Relaxed structures: BeZnS2

The outermost plane of S on both faces of a (010) film of BeZnS2 was replaced by Se or Te. The film has 32 atoms in its cell. They relaxed, at the in-plane lattice that an earlier step gave it.

A (010) film of BeZnS2, about 7 Å thick ({110} on the underlying cubic axes), relaxed in PBEsol:
32
Lattice="6.2742 0 0 -1.9783 11.7435 0 0 0 18.3831" pbc="T T F"
S 1.307 0.67 6.269
S 5.197 3.58 6.401
S 1.402 9.754 6.362
S 3.127 6.801 6.48
Zn 0.977 2.809 6.857
Zn 5.061 5.756 6.907
Be 1.074 11.663 6.949
Be 3.035 8.748 7.007
Zn 0.115 0.085 8.144
Be 4.297 3.019 8.187
Be 2.299 6.024 8.223
Zn 0.275 8.954 8.192
S 4.204 0.89 8.333
S 2.375 3.899 8.264
S 0.305 6.654 8.319
S 4.303 9.527 8.393
S 5.292 3.656 9.99
S 3.215 6.761 10.05
S 1.294 0.782 10.064
S 1.386 9.771 10.119
Be 3.288 0.152 10.16
Zn 1.264 3.083 10.191
Zn -0.874 5.957 10.239
Be 3.308 8.891 10.196
Be 4.024 2.877 11.376
Be 2.063 5.791 11.434
Zn -0.013 8.68 11.526
Zn 4.072 11.627 11.477
S 4.116 0.93 11.903
S 2.391 3.882 12.022
S 4.208 9.452 11.982
S 0.318 6.542 12.114

A (010) film of BeZnS2, about 7 Å thick ({110} on the underlying cubic axes), with Se for the outermost S, relaxed in PBEsol:
32
Lattice="6.2742 0 0 -1.9783 11.7435 0 0 0 18.8441" pbc="T T F"
Se 1.264 0.668 6.295
Se 5.129 3.579 6.44
Se 1.403 9.7 6.409
S 3.124 6.774 6.737
Zn 1.009 2.88 7.04
Zn 5.087 5.801 7.149
Be 1.112 11.691 7.12
Be 3.093 8.701 7.251
Zn 0.108 0.088 8.335
Be 4.275 3.014 8.414
Zn 0.277 8.951 8.408
S 4.195 0.889 8.546
S 2.366 3.901 8.525
Be 2.299 6.018 8.485
S 0.307 6.652 8.598
S 4.306 9.526 8.65
S 1.296 0.78 10.246
S 5.295 3.654 10.194
S 3.206 6.761 10.298
S 1.377 9.773 10.319
Be 3.288 0.147 10.359
Zn 1.266 3.079 10.436
Be 3.286 8.886 10.43
Zn -0.881 5.959 10.509
Be 4.082 2.829 11.593
Be 2.101 5.819 11.724
Zn 4.098 11.673 11.695
Zn 0.02 8.752 11.805
S 4.113 0.902 12.107
Se 2.392 3.828 12.435
Se 4.14 9.451 12.404
Se 0.275 6.54 12.549

A (010) film of BeZnS2, about 7 Å thick ({110} on the underlying cubic axes), with Te for the outermost S, relaxed in PBEsol:
32
Lattice="6.2742 0 0 -1.9783 11.7435 0 0 0 18.8441" pbc="T T F"
Te 1.203 0.7 5.97
Te 5.024 3.627 6.127
Te 1.425 9.594 6.123
S 3.115 6.716 6.852
Zn 1.044 3.013 6.954
Be 1.183 11.736 6.973
Zn 5.131 5.857 7.214
Be 3.171 8.627 7.298
Zn 0.098 0.08 8.235
Be 4.239 3.01 8.385
Zn 0.275 8.931 8.363
S 4.188 0.887 8.469
S 2.343 3.89 8.58
Be 2.295 5.996 8.592
S 0.308 6.645 8.71
S 4.31 9.524 8.699
S 1.298 0.773 10.134
S 5.299 3.652 10.145
Be 3.284 0.124 10.253
S 1.354 9.762 10.264
S 3.199 6.759 10.375
Zn 1.264 3.059 10.481
Be 3.25 8.882 10.459
Zn -0.891 5.951 10.609
Be 4.16 2.756 11.546
Zn 4.141 11.729 11.631
Be 2.173 5.864 11.871
Zn 0.055 8.885 11.89
S 4.104 0.844 11.992
Te 2.414 3.722 12.721
Te 4.035 9.499 12.717
Te 0.213 6.572 12.874
